Relaxed structures: Zr2GaC

The crystal structure of Zr2GaC was changed from R3m to R-3m or P63/mmc. The composition was held, and the atoms and the lattice relaxed within each structure's symmetry.

Zr2GaC (R3m), relaxed in N12 (VASP):
{"group": "R3m", "cell": {"a": 3.271, "c": 21.299}, "sites": [["C", "3a", 0, 0, 0.391], ["Ga", "3a", 0, 0, 0.5587], ["Zr", "3a", 0, 0, 0.7838], ["Zr", "3a", 0, 0, 0.9999]]}

Zr2GaC (R3m), relaxed in WC (GPAW):
{"group": "R3m", "cell": {"a": 3.286, "c": 21.327}, "sites": [["C", "3a", 0, 0, 0.3908], ["Ga", "3a", 0, 0, 0.5587], ["Zr", "3a", 0, 0, 0.7842], ["Zr", "3a", 0, 0, 0.9997]]}

Zr2GaC (R3m), relaxed in r2SCAN+rVV10 (VASP):
{"group": "R3m", "cell": {"a": 3.31, "c": 21.402}, "sites": [["C", "3a", 0, 0, 0.6094], ["Ga", "3a", 0, 0, 0.4414], ["Zr", "3a", 0, 0, 0.0005], ["Zr", "3a", 0, 0, 0.2153]]}

Zr2GaC (R-3m), relaxed in N12 (VASP):
{"group": "R-3m", "cell": {"a": 3.282, "c": 20.955}, "sites": [["C", "3b", 0, 0, 0.5], ["Ga", "3a", 0, 0, 0], ["Zr", "6c", 0, 0, 0.2265]]}

Zr2GaC (R-3m), relaxed in WC (GPAW):
{"group": "R-3m", "cell": {"a": 3.299, "c": 20.97}, "sites": [["C", "3b", 0, 0, 0.5], ["Ga", "3a", 0, 0, 0], ["Zr", "6c", 0, 0, 0.2268]]}

Zr2GaC (R-3m), relaxed in r2SCAN+rVV10 (VASP):
{"group": "R-3m", "cell": {"a": 3.325, "c": 20.984}, "sites": [["C", "3b", 0, 0, 0.5], ["Ga", "3a", 0, 0, 0], ["Zr", "6c", 0, 0, 0.2273]]}

Zr2GaC (P63/mmc), relaxed in N12 (VASP):
{"group": "P6_3/mmc", "cell": {"a": 3.282, "c": 14.099}, "sites": [["C", "2a", 0, 0, 0], ["Ga", "2c", "1/3", "2/3", 0.25], ["Zr", "4f", "1/3", "2/3", 0.5885]]}

Zr2GaC (P63/mmc), relaxed in WC (GPAW):
{"group": "P6_3/mmc", "cell": {"a": 3.299, "c": 14.109}, "sites": [["C", "2a", 0, 0, 0], ["Ga", "2c", "1/3", "2/3", 0.25], ["Zr", "4f", "1/3", "2/3", 0.5889]]}

Zr2GaC (P63/mmc), relaxed in r2SCAN+rVV10 (VASP):
{"group": "P6_3/mmc", "cell": {"a": 3.326, "c": 14.111}, "sites": [["C", "2a", 0, 0, 0], ["Ga", "2c", "1/3", "2/3", 0.25], ["Zr", "4f", "1/3", "2/3", 0.5897]]}
